Relaxed structures: Ni3Au2CuSn2

One point defect at a time was put into Ni3Au2CuSn2: Cu-on-Ni antisite (site 3 of 3); Au vacancy (next to 2 Au, 6 Ni and 4 Sn). The perfect cell has 32 atoms. Its lattice was held, and the atoms relaxed.

Ni3Au2CuSn2 (Pm), relaxed in PBEsol:
{"group": "Pm", "cell": {"a": 5.401, "b": 4.408, "c": 5.576, "beta": 117.66}, "sites": [["Au", "1a", 0.1373, 0, 0.8406], ["Au", "1b", 0.3346, 0.5, 0.1709], ["Cu", "1b", 0.8397, 0.5, 0.1358], ["Ni", "1a", 0.1712, 0, 0.3499], ["Ni", "1a", 0.6557, 0, 0.8431], ["Ni", "1b", 0.8273, 0.5, 0.6569], ["Sn", "1a", 0.6877, 0, 0.3397], ["Sn", "1b", 0.3464, 0.5, 0.6632]]}

A neutral Cu-on-Ni antisite (site 3 of 3) in Ni3Au2CuSn2 (Pm), 32-atom cell, relaxed in PBEsol:
32
Lattice="-2.928 4.4081 4.8708 -2.928 -4.4081 4.8708 8.2197 4.4081 4.5454" pbc="T T T"
Ni -0.015 0 1.652
Sn -0.131 2.248 3.095
Au 2.717 2.153 3.141
Au 1.287 0 4.071
Cu -1.543 0 4.168
Cu 3.84 2.213 5.457
Cu -1.713 -2.244 5.603
Cu -1.713 2.244 5.603
Ni 1.183 2.204 5.575
Sn 5.359 4.408 6.083
Ni 2.683 0 6.312
Sn -0.207 4.408 6.273
Sn -0.147 0 6.374
Ni 2.663 4.408 6.358
Ni -2.838 0 6.462
Sn 2.498 2.197 7.83
Au 5.379 2.234 7.813
Sn 2.498 6.619 7.83
Au 5.379 6.582 7.813
Sn -3.059 2.16 7.965
Au -0.211 2.255 8.011
Ni 1.222 0 8.688
Ni -4.349 0 8.842
Au 4.056 0 8.763
Ni 1.202 4.408 8.761
Au 3.982 4.408 8.777
Au -1.505 0 8.953
Cu 0.912 2.195 10.328
Ni 3.844 2.198 10.267
Ni 3.844 6.619 10.267
Ni -1.745 2.204 10.446
Sn 2.449 4.408 11.011

A neutral Au vacancy (next to 2 Au, 6 Ni and 4 Sn) in Ni3Au2CuSn2 (Pm), 32-atom cell, relaxed in PBEsol:
31
Lattice="-2.928 4.4081 4.8708 -2.928 -4.4081 4.8708 8.2197 4.4081 4.5454" pbc="T T T"
Ni 0.052 0 1.497
Sn -0.122 2.028 3.172
Au 2.599 1.967 3.264
Ni -1.542 0 4.151
Cu 3.862 2.201 5.476
Ni 1.166 2.267 5.53
Cu -1.662 -2.149 5.669
Cu -1.662 2.149 5.669
Sn 0.03 0 6.172
Ni 2.646 0 6.194
Sn 5.38 4.408 6.162
Sn -0.198 4.408 6.258
Ni 2.656 4.408 6.274
Ni -2.948 0 6.505
Sn 2.416 2.187 7.797
Sn 2.416 6.629 7.797
Au 5.368 2.174 7.886
Au 5.368 6.642 7.886
Sn -3.05 2.38 8.042
Au -0.329 2.441 8.135
Au 3.913 0 8.727
Ni -4.291 0 8.813
Au -1.504 0 8.775
Ni 1.147 0 8.751
Ni 1.292 4.408 8.761
Au 3.991 4.408 8.753
Cu 0.934 2.207 10.347
Ni 3.889 2.189 10.306
Ni 3.889 6.627 10.306
Ni -1.762 2.141 10.401
Sn 2.49 4.408 11.032
